Computed properties of CrNbCN (R3m)

The starting structure is that of NbN (Fm-3m), with half of the N replaced by C and half of the Nb replaced by Cr in one ordered arrangement.

How was it computed?
VASP relaxed the cell in PBE, with PBE PAW potentials (C, N, Cr_pv, Nb_sv), a 520 eV cutoff, Gaussian smearing of 0.1 eV. A copy was also relaxed with the machine-learned potential PET-OMat-S.

Computing times, on virtual CPUs of a shared server
Method | k-points | One run
PBE (VASP) | 15×15×15 | 2.8 min on 6 CPUs
PET-OMat-S | n/a | under 1 s on 1 CPU
One run is the wall time to compute the 4-atom cell from scratch, at fixed geometry with those k-points, plus any analysis of its bands, orbitals and charges, which differs between methods.

The density of states is a broadened average over interpolated bands, and can be 20% or more from the value at the Fermi level itself. The orbitals' densities at the program's own Fermi level add up to more than the PBE density of states. Two such values in three are over 10% too low, and some by half. The formation energy's elemental references include diamond-cubic C. The Fermi velocity is from interpolated bands, which at times puts it 10 to 20% too low. Bulk CrNbCN was computed with parallel spins. At its relaxed geometry under PBE, one antiparallel start ends about 190 meV per magnetic atom higher, and no other order was tried.

Where are the atoms?
The crystal is trigonal (R3m). Its primitive cell in extended XYZ format, in Å:
4
Lattice="-3.0892 0 0 -1.5446 2.6753 0 1.5446 0.8918 -4.8657" pbc="T T T"
C 0 1.784 -2.554
N -1.545 0.892 -4.857
Cr -1.545 2.675 -3.499
Nb -1.545 0.892 -1.254

What does the calculation predict?
Property | PBE | PET-OMat-S
Formation energy (eV/atom) | −0.508 | −0.445
Spin moment per atom (μB) | 0.48 | n/a
Volume per atom (Å³) | 10.05 | 10.13
Bulk modulus (GPa) | n/a | 256
Density of states at E_F (states/eV per atom) | 0.31 | n/a
Mean Fermi velocity (10⁵ m/s) | 4.0 | n/a

It has no band gap in PBE, and the states at the Fermi level are mainly Cr d and Nb d. In ABINIT, PBE gives a mean Fermi velocity of 4.4 × 10⁵ m/s.

What is known of its stability?
At 0 K, PET-OMat-S finds no imaginary vibration in a supercell of 32 atoms.